Relaxed structures: AgInS2

In AgInS2, one Ag atom in 8 was replaced by As, Se or Nb. All runs used one cell of 32 atoms, in which the atoms and the lattice relaxed.

Nb substituting for Ag in AgInS2 (I-42d), 1 in 8, spin-polarized, relaxed in r2SCAN:
{"group": "I-4", "cell": {"a": 8.371, "c": 22.778}, "sites": [["Ag", "2a", 0, 0, 0], ["Ag", "2b", 0, 0, 0.5], ["Ag", "2d", 0, 0.5, 0.75], ["Ag", "8g", 0.2453, 0.7517, 0.8729], ["In", "4e", 0, 0, 0.2538], ["In", "4f", 0, 0.5, 0.5033], ["In", "8g", 0.2428, 0.7569, 0.1217], ["Nb", "2c", 0, 0.5, 0.25], ["S", "8g", 0.0008, 0.2573, 0.0601], ["S", "8g", 0.0036, 0.7482, 0.5646], ["S", "8g", 0.0088, 0.2716, 0.3124], ["S", "8g", 0.0092, 0.2436, 0.8121]]}

Nb substituting for Ag in AgInS2 (I-42d), 1 in 8, spin-polarized, relaxed in PBEsol:
{"group": "I-4", "cell": {"a": 8.24, "c": 22.777}, "sites": [["Ag", "2a", 0, 0, 0], ["Ag", "2b", 0, 0, 0.5], ["Ag", "2d", 0, 0.5, 0.75], ["Ag", "8g", 0.2465, 0.2473, 0.1272], ["In", "4e", 0, 0, 0.2521], ["In", "4f", 0, 0.5, 0.5028], ["In", "8g", 0.2439, 0.2459, 0.8784], ["Nb", "2c", 0, 0.5, 0.25], ["S", "8g", 0.0029, 0.2484, 0.5643], ["S", "8g", 0.0033, 0.2537, 0.0605], ["S", "8g", 0.0049, 0.2711, 0.3114], ["S", "8g", 0.0052, 0.2481, 0.8123]]}
